Relaxed structures: SiC

The amount of As in SiC was varied, by putting it in place of one C atom (site 2 of 3) in cells of 48 and 12 atoms. In each cell the atoms and the lattice relaxed.

As substituting for C (site 2 of 3) in SiC (P63mc), 4.17% As, relaxed in PBEsol (Quantum ESPRESSO):
{"group": "P3m1", "cell": {"a": 6.218, "c": 15.261}, "sites": [["As", "1a", 0, 0, 0.7076], ["C", "1a", 0, 0, 0.0423], ["C", "1b", "1/3", "2/3", 0.3699], ["C", "1b", "1/3", "2/3", 0.8753], ["C", "1c", "2/3", "1/3", 0.2079], ["C", "1c", "2/3", "1/3", 0.5411], ["C", "3d", 0.0016, 0.5008, 0.044], ["C", "3d", 0.1661, 0.3323, 0.2079], ["C", "3d", 0.1687, 0.3373, 0.5357], ["C", "3d", 0.334, 0.167, 0.3731], ["C", "3d", 0.3393, 0.1697, 0.8794], ["C", "3d", 0.5024, 0.0049, 0.7092], ["Si", "1a", 0, 0, 0.1669], ["Si", "1a", 0, 0, 0.854], ["Si", "1b", "1/3", "2/3", 0.0012], ["Si", "1b", "1/3", "2/3", 0.4928], ["Si", "1c", "2/3", "1/3", 0.332], ["Si", "1c", "2/3", "1/3", 0.6663], ["Si", "3d", 0.0004, 0.5002, 0.168], ["Si", "3d", 0.1663, 0.3325, 0.3318], ["Si", "3d", 0.1921, 0.3842, 0.6575], ["Si", "3d", 0.3336, 0.1668, 0.4977], ["Si", "3d", 0.3372, 0.1686, 0.0039], ["Si", "3d", 0.5002, 0.0004, 0.8343]]}

As substituting for C (site 2 of 3) in SiC (P63mc), 16.7% As, relaxed in PBEsol (Quantum ESPRESSO):
12
Lattice="3.0482 0 0 -1.5241 2.6398 0 0 0 18.1835" pbc="T T T"
Si 0 0 0.608
C 0 1.76 1.245
Si 0 1.76 3.133
C 1.524 0.88 3.767
Si 1.524 0.88 5.654
C 0 0 6.285
Si 0 0 8.179
C 1.524 0.88 8.815
Si 1.524 0.88 10.709
As 0 1.76 13.847
Si 0 1.76 16.258
C 0 0 16.894
